Relaxed structures: Ba3V2O8

The amount of Ca in Ba3V2O8 was varied, by putting it in place of one Ba atom (6-fold site) in cells of 52 and 26 atoms. In each cell the atoms and the lattice relaxed.

Ba3V2O8 (R-3m), relaxed in HISS:
{"group": "R-3m", "cell": {"a": 5.777, "c": 21.166}, "sites": [["Ba", "3a", 0, 0, 0], ["Ba", "6c", 0, 0, 0.2048], ["O", "6c", 0, 0, 0.3281], ["O", "18h", 0.0142, 0.5071, 0.2328], ["V", "6c", 0, 0, 0.4071]]}

Ca substituting for Ba (6-fold site) in Ba3V2O8 (R-3m), 8.33% Ca, relaxed in HSE06:
{"group": "R-3m", "cell": {"a": 11.594, "c": 21.037}, "sites": [["Ba", "6c", 0, 0, 0.2017], ["Ba", "9e", 0, 0.5, 0], ["Ba", "18h", 0.0023, 0.5012, 0.2055], ["Ca", "3a", 0, 0, 0], ["O", "6c", 0, 0, 0.3255], ["O", "18h", 0.0227, 0.5113, 0.3263], ["O", "18h", 0.0797, 0.1595, 0.4334], ["O", "18h", 0.0841, 0.1681, 0.9111], ["O", "36i", 0.0086, 0.2559, 0.7691], ["V", "6c", 0, 0, 0.4054], ["V", "18h", 0.0016, 0.5008, 0.4051]]}

Ca substituting for Ba (6-fold site) in Ba3V2O8 (R-3m), 8.33% Ca, relaxed in PBEsol:
{"group": "R-3m", "cell": {"a": 11.459, "c": 20.939}, "sites": [["Ba", "6c", 0, 0, 0.2009], ["Ba", "9e", 0, 0.5, 0], ["Ba", "18h", 0.0024, 0.5012, 0.2054], ["Ca", "3a", 0, 0, 0], ["O", "6c", 0, 0, 0.3242], ["O", "18h", 0.0252, 0.5126, 0.3256], ["O", "18h", 0.081, 0.162, 0.4341], ["O", "18h", 0.0829, 0.1657, 0.9108], ["O", "36i", 0.0058, 0.2543, 0.77], ["V", "6c", 0, 0, 0.4053], ["V", "18h", 0.0023, 0.5011, 0.4054]]}

Ca substituting for Ba (6-fold site) in Ba3V2O8 (R-3m), 8.33% Ca, relaxed in r2SCAN:
{"group": "R-3m", "cell": {"a": 11.565, "c": 21.117}, "sites": [["Ba", "6c", 0, 0, 0.2012], ["Ba", "9e", 0, 0.5, 0], ["Ba", "18h", 0.0022, 0.5011, 0.2055], ["Ca", "3a", 0, 0, 0], ["O", "6c", 0, 0, 0.325], ["O", "18h", 0.0244, 0.5122, 0.3261], ["O", "18h", 0.0803, 0.1606, 0.4338], ["O", "18h", 0.0834, 0.1668, 0.9112], ["O", "36i", 0.0074, 0.2553, 0.7696], ["V", "6c", 0, 0, 0.4054], ["V", "18h", 0.0019, 0.5009, 0.4052]]}

Ca substituting for Ba (6-fold site) in Ba3V2O8 (R-3m), 8.33% Ca, relaxed in r2SCAN+SOC:
{"group": "R-3m", "cell": {"a": 11.564, "c": 21.113}, "sites": [["Ba", "6c", 0, 0, 0.2012], ["Ba", "9e", 0, 0.5, 0], ["Ba", "18h", 0.0022, 0.5011, 0.2055], ["Ca", "3a", 0, 0, 0], ["O", "6c", 0, 0, 0.325], ["O", "18h", 0.0244, 0.5122, 0.3261], ["O", "18h", 0.0803, 0.1606, 0.4338], ["O", "18h", 0.0834, 0.1668, 0.9112], ["O", "36i", 0.0074, 0.2553, 0.7696], ["V", "6c", 0, 0, 0.4054], ["V", "18h", 0.0019, 0.5009, 0.4052]]}

Ca substituting for Ba (6-fold site) in Ba3V2O8 (R-3m), 8.33% Ca, relaxed in HISS:
{"group": "R-3m", "cell": {"a": 11.537, "c": 20.949}, "sites": [["Ba", "6c", 0, 0, 0.2008], ["Ba", "9e", 0, 0.5, 0], ["Ba", "18h", 0.0023, 0.5012, 0.2051], ["Ca", "3a", 0, 0, 0], ["O", "6c", 0, 0, 0.3256], ["O", "18h", 0.0226, 0.5113, 0.3266], ["O", "18h", 0.0796, 0.1592, 0.4334], ["O", "18h", 0.0842, 0.1684, 0.9109], ["O", "36i", 0.0088, 0.256, 0.7692], ["V", "6c", 0, 0, 0.4054], ["V", "18h", 0.0016, 0.5008, 0.4052]]}

Ca substituting for Ba (6-fold site) in Ba3V2O8 (R-3m), 16.7% Ca, relaxed in HSE06:
{"group": "C2", "cell": {"a": 10.066, "b": 5.719, "c": 14.446, "beta": 104.49}, "sites": [["Ba", "2b", 0, 0.5113, 0.5], ["Ba", "4c", 0.0966, 0.9975, 0.3046], ["Ba", "4c", 0.1108, 0.498, 0.813], ["Ca", "2a", 0, 0.9415, 0], ["O", "4c", 0.1191, 0.4903, 0.3479], ["O", "4c", 0.1272, 0.2457, 0.1213], ["O", "4c", 0.1288, 0.731, 0.1573], ["O", "4c", 0.1316, 0.0132, 0.8594], ["O", "4c", 0.1409, 0.2388, 0.6479], ["O", "4c", 0.1438, 0.7559, 0.659], ["O", "4c", 0.1467, 0.5986, 0.9872], ["O", "4c", 0.1605, 0.9668, 0.4916], ["V", "4c", 0.1936, 0.5109, 0.1017], ["V", "4c", 0.2065, 0.9918, 0.6117]]}

Ca substituting for Ba (6-fold site) in Ba3V2O8 (R-3m), 16.7% Ca, relaxed in PBEsol:
{"group": "C2", "cell": {"a": 9.943, "b": 5.663, "c": 14.354, "beta": 104.46}, "sites": [["Ba", "2b", 0, 0.5159, 0.5], ["Ba", "4c", 0.0961, 0.9997, 0.3039], ["Ba", "4c", 0.1106, 0.4968, 0.8125], ["Ca", "2a", 0, 0.9388, 0], ["O", "4c", 0.1157, 0.4937, 0.3469], ["O", "4c", 0.1257, 0.2386, 0.1217], ["O", "4c", 0.1279, 0.0096, 0.8579], ["O", "4c", 0.1285, 0.7306, 0.1588], ["O", "4c", 0.1395, 0.2447, 0.6487], ["O", "4c", 0.1437, 0.7547, 0.6604], ["O", "4c", 0.147, 0.6017, 0.9862], ["O", "4c", 0.16, 0.9654, 0.49], ["V", "4c", 0.1941, 0.5081, 0.102], ["V", "4c", 0.2068, 0.9941, 0.6118]]}

Ca substituting for Ba (6-fold site) in Ba3V2O8 (R-3m), 16.7% Ca, relaxed in r2SCAN:
{"group": "C2", "cell": {"a": 10.024, "b": 5.711, "c": 14.472, "beta": 104.34}, "sites": [["Ba", "2a", 0, 0.5123, 0], ["Ba", "4c", 0.0963, 0.0004, 0.8038], ["Ba", "4c", 0.1103, 0.498, 0.3128], ["Ca", "2b", 0, 0.9423, 0.5], ["O", "4c", 0.1175, 0.4947, 0.8471], ["O", "4c", 0.1253, 0.2437, 0.6213], ["O", "4c", 0.1292, 0.7319, 0.6576], ["O", "4c", 0.1296, 0.0106, 0.3593], ["O", "4c", 0.14, 0.2429, 0.1493], ["O", "4c", 0.1435, 0.757, 0.1592], ["O", "4c", 0.1473, 0.6015, 0.4867], ["O", "4c", 0.161, 0.9725, 0.991], ["V", "4c", 0.1939, 0.5102, 0.6014], ["V", "4c", 0.2067, 0.9953, 0.1119]]}

Ca substituting for Ba (6-fold site) in Ba3V2O8 (R-3m), 16.7% Ca, relaxed in r2SCAN+SOC:
{"group": "C2", "cell": {"a": 10.025, "b": 5.712, "c": 14.472, "beta": 104.35}, "sites": [["Ba", "2a", 0, 0.5125, 0], ["Ba", "4c", 0.0963, 0.0003, 0.8038], ["Ba", "4c", 0.1104, 0.4981, 0.3128], ["Ca", "2b", 0, 0.9421, 0.5], ["O", "4c", 0.1175, 0.4952, 0.8471], ["O", "4c", 0.1253, 0.2439, 0.6212], ["O", "4c", 0.1292, 0.7321, 0.6575], ["O", "4c", 0.1296, 0.0104, 0.3593], ["O", "4c", 0.1399, 0.2427, 0.1492], ["O", "4c", 0.1438, 0.7568, 0.1593], ["O", "4c", 0.1473, 0.6016, 0.4867], ["O", "4c", 0.1609, 0.9722, 0.991], ["V", "4c", 0.1939, 0.5103, 0.6014], ["V", "4c", 0.2067, 0.9952, 0.1119]]}

Ca substituting for Ba (6-fold site) in Ba3V2O8 (R-3m), 16.7% Ca, relaxed in HISS:
{"group": "C2", "cell": {"a": 10.004, "b": 5.697, "c": 14.371, "beta": 104.35}, "sites": [["Ba", "2a", 0, 0.5139, 0], ["Ba", "4c", 0.0964, 0.0003, 0.8034], ["Ba", "4c", 0.1098, 0.4989, 0.3118], ["Ca", "2b", 0, 0.9436, 0.5], ["O", "4c", 0.1194, 0.4946, 0.8477], ["O", "4c", 0.1274, 0.247, 0.6226], ["O", "4c", 0.1302, 0.7317, 0.6568], ["O", "4c", 0.131, 0.0116, 0.36], ["O", "4c", 0.1404, 0.2411, 0.1483], ["O", "4c", 0.1437, 0.7596, 0.1587], ["O", "4c", 0.1472, 0.5953, 0.4872], ["O", "4c", 0.1613, 0.9714, 0.9918], ["V", "4c", 0.1943, 0.5104, 0.6017], ["V", "4c", 0.2064, 0.9954, 0.1116]]}
